Relaxed structures: Ba2MnSnO6

A uniaxial stress strained Ba2MnSnO6 along [0001]. Positive strain is tensile. Indices refer to the conventional cell of the ordered crystal (P-3m1). The atoms and the rest of the lattice relaxed, so that the only stress is the imposed one.

Ba2MnSnO6 (P-3m1), -1% uniaxial strain along [0001], spin-polarized, relaxed in PBE (VASP):
{"group": "P-3m1", "cell": {"a": 5.902, "c": 5.221}, "sites": [["Ba", "2d", "1/3", "2/3", 0.6809], ["Mn", "1b", 0, 0, 0.5], ["O", "6i", 0.1505, 0.301, 0.2732], ["Sn", "1a", 0, 0, 0]]}

Ba2MnSnO6 (P-3m1), -0.5% uniaxial strain along [0001], spin-polarized, relaxed in PBE (VASP):
{"group": "P-3m1", "cell": {"a": 5.899, "c": 5.247}, "sites": [["Ba", "2d", "1/3", "2/3", 0.6791], ["Mn", "1b", 0, 0, 0.5], ["O", "6i", 0.1503, 0.3006, 0.2734], ["Sn", "1a", 0, 0, 0]]}

Ba2MnSnO6 (P-3m1), +0.5% uniaxial strain along [0001], spin-polarized, relaxed in PBE (VASP):
{"group": "P-3m1", "cell": {"a": 5.894, "c": 5.3}, "sites": [["Ba", "2d", "1/3", "2/3", 0.6756], ["Mn", "1b", 0, 0, 0.5], ["O", "6i", 0.1499, 0.2998, 0.2738], ["Sn", "1a", 0, 0, 0]]}

Ba2MnSnO6 (P-3m1), +1% uniaxial strain along [0001], spin-polarized, relaxed in PBE (VASP):
{"group": "P-3m1", "cell": {"a": 5.891, "c": 5.326}, "sites": [["Ba", "2d", "1/3", "2/3", 0.6739], ["Mn", "1b", 0, 0, 0.5], ["O", "6i", 0.1497, 0.2993, 0.274], ["Sn", "1a", 0, 0, 0]]}

Ba2MnSnO6 (P-3m1), +1% uniaxial strain along [0001], other dimensions held, spin-polarized, relaxed in PBE (VASP):
{"group": "P-3m1", "cell": {"a": 5.896, "c": 5.326}, "sites": [["Ba", "2d", "1/3", "2/3", 0.6734], ["Mn", "1b", 0, 0, 0.5], ["O", "6i", 0.1496, 0.2991, 0.2741], ["Sn", "1a", 0, 0, 0]]}
